Relaxed structures: TaNbP2

In TaNbP2, every Nb atom was replaced by V or Ru. Each began in the structure of TaNbP2, and the atoms and the lattice relaxed within its symmetry.

TaRuP2 (Pmm2), held on the lattice of TaNbP2, relaxed in PBEsol (Quantum ESPRESSO):
{"group": "Pmm2", "cell": {"a": 3.286, "b": 3.317, "c": 5.693}, "sites": [["P", "1a", 0, 0, 0.6819], ["P", "1c", 0.5, 0, 0.1537], ["Ru", "1d", 0.5, 0.5, 0.8286], ["Ta", "1b", 0, 0.5, 0.3358]]}
